Relaxed structures: AlBN2

Biaxial strain was applied to AlBN2 in the (0001) plane. Positive strain is tensile. Indices refer to the conventional cell of the ordered crystal (P3m1). The atoms and the rest of the lattice relaxed, so that the only stress is the imposed one.

AlBN2 (P3m1), -1.5% biaxial strain in the (0001) plane, relaxed in PBE (VASP):
{"group": "P3m1", "cell": {"a": 2.817, "c": 9.431}, "sites": [["Al", "1a", 0, 0, 0.0153], ["Al", "1c", "2/3", "1/3", 0.7366], ["B", "1a", 0, 0, 0.479], ["B", "1c", "2/3", "1/3", 0.2568], ["N", "1a", 0, 0, 0.314], ["N", "1a", 0, 0, 0.818], ["N", "1c", "2/3", "1/3", 0.0952], ["N", "1c", "2/3", "1/3", 0.5351]]}

AlBN2 (P3m1), -3% biaxial strain in the (0001) plane, relaxed in PBE (VASP):
{"group": "P3m1", "cell": {"a": 2.774, "c": 9.471}, "sites": [["Al", "1a", 0, 0, 0.0144], ["Al", "1c", "2/3", "1/3", 0.7354], ["B", "1a", 0, 0, 0.4788], ["B", "1c", "2/3", "1/3", 0.2572], ["N", "1a", 0, 0, 0.3144], ["N", "1a", 0, 0, 0.8186], ["N", "1c", "2/3", "1/3", 0.0963], ["N", "1c", "2/3", "1/3", 0.5348]]}

AlBN2 (P3m1), -4.5% biaxial strain in the (0001) plane, relaxed in PBE (VASP):
{"group": "P3m1", "cell": {"a": 2.731, "c": 9.51}, "sites": [["Al", "1a", 0, 0, 0.0136], ["Al", "1c", "2/3", "1/3", 0.7342], ["B", "1a", 0, 0, 0.4786], ["B", "1c", "2/3", "1/3", 0.2576], ["N", "1a", 0, 0, 0.3147], ["N", "1a", 0, 0, 0.8193], ["N", "1c", "2/3", "1/3", 0.0975], ["N", "1c", "2/3", "1/3", 0.5345]]}

AlBN2 (P3m1), -4.5% biaxial strain in the (0001) plane, other dimensions held, relaxed in PBE (VASP):
{"group": "P3m1", "cell": {"a": 2.731, "c": 9.391}, "sites": [["Al", "1a", 0, 0, 0.0137], ["Al", "1c", "2/3", "1/3", 0.7344], ["B", "1a", 0, 0, 0.4791], ["B", "1c", "2/3", "1/3", 0.2577], ["N", "1a", 0, 0, 0.3146], ["N", "1a", 0, 0, 0.8189], ["N", "1c", "2/3", "1/3", 0.0969], ["N", "1c", "2/3", "1/3", 0.5347]]}
